Relaxed structures: HfTa3Nb4

In HfTa3Nb4, every Nb atom was replaced by V or Zr. Each began in the structure of HfTa3Nb4, and the atoms and the lattice relaxed within its symmetry.

HfTa3V4 (Cmmm), relaxed in PBEsol (VASP):
{"group": "Cmmm", "cell": {"a": 6.318, "b": 12.64, "c": 3.164}, "sites": [["Hf", "2a", 0, 0, 0], ["Ta", "2b", 0, 0.5, 0], ["Ta", "4i", 0, 0.2484, 0], ["V", "8q", 0.2361, 0.3703, 0.5]]}

HfTa3Zr4 (Cmmm), unstable to distortion according to a learned potential, relaxed in PBEsol (VASP):
{"group": "Cmmm", "cell": {"a": 6.927, "b": 13.607, "c": 3.423}, "sites": [["Hf", "2a", 0, 0, 0], ["Ta", "2b", 0, 0.5, 0], ["Ta", "4i", 0, 0.2347, 0], ["Zr", "8q", 0.2322, 0.3703, 0.5]]}

HfTa3V4 (Cmmm), held on the lattice of HfTa3Nb4, relaxed in r2SCAN (VASP):
{"group": "Cmmm", "cell": {"a": 6.661, "b": 13.31, "c": 3.339}, "sites": [["Hf", "2a", 0, 0, 0], ["Ta", "2b", 0, 0.5, 0], ["Ta", "4i", 0, 0.2492, 0], ["V", "8q", 0.2245, 0.3675, 0.5]]}

HfTa3V4 (Cmmm), held on the lattice of HfTa3Nb4, relaxed in PBEsol (VASP):
{"group": "Cmmm", "cell": {"a": 6.604, "b": 13.18, "c": 3.306}, "sites": [["Hf", "2a", 0, 0, 0], ["Ta", "2b", 0, 0.5, 0], ["Ta", "4i", 0, 0.2496, 0], ["V", "8q", 0.2271, 0.3682, 0.5]]}
